Relaxed structures: V2NbTa2C5

A uniaxial stress strained V2NbTa2C5 along [010]. Positive strain is tensile. Indices refer to the conventional cell of the ordered crystal (Immm). The atoms and the rest of the lattice relaxed, so that the only stress is the imposed one.

V2NbTa2C5 (Immm), -1.2% uniaxial strain along [010], relaxed in PBE (GPAW):
{"group": "Immm", "cell": {"a": 3.1, "b": 4.33, "c": 15.473}, "sites": [["C", "2d", 0, 0.5, 0], ["C", "4j", 0, 0.5, 0.1968], ["C", "4j", 0, 0.5, 0.4], ["Nb", "2a", 0, 0, 0], ["Ta", "4i", 0, 0, 0.1984], ["V", "4i", 0, 0, 0.403]]}

V2NbTa2C5 (Immm), +1.2% uniaxial strain along [010], relaxed in PBE (GPAW):
{"group": "Immm", "cell": {"a": 3.09, "b": 4.436, "c": 15.407}, "sites": [["C", "2d", 0, 0.5, 0], ["C", "4j", 0, 0.5, 0.1963], ["C", "4j", 0, 0.5, 0.3998], ["Nb", "2a", 0, 0, 0], ["Ta", "4i", 0, 0, 0.199], ["V", "4i", 0, 0, 0.4033]]}

V2NbTa2C5 (Immm), +2.4% uniaxial strain along [010], relaxed in PBE (GPAW):
{"group": "Immm", "cell": {"a": 3.085, "b": 4.488, "c": 15.378}, "sites": [["C", "2d", 0, 0.5, 0], ["C", "4j", 0, 0.5, 0.196], ["C", "4j", 0, 0.5, 0.3997], ["Nb", "2a", 0, 0, 0], ["Ta", "4i", 0, 0, 0.1993], ["V", "4i", 0, 0, 0.4034]]}

V2NbTa2C5 (Immm), +2.4% uniaxial strain along [010], other dimensions held, relaxed in PBE (GPAW):
{"group": "Immm", "cell": {"a": 3.095, "b": 4.488, "c": 15.438}, "sites": [["C", "2d", 0, 0.5, 0], ["C", "4j", 0, 0.5, 0.1962], ["C", "4j", 0, 0.5, 0.3997], ["Nb", "2a", 0, 0, 0], ["Ta", "4i", 0, 0, 0.1992], ["V", "4i", 0, 0, 0.4034]]}
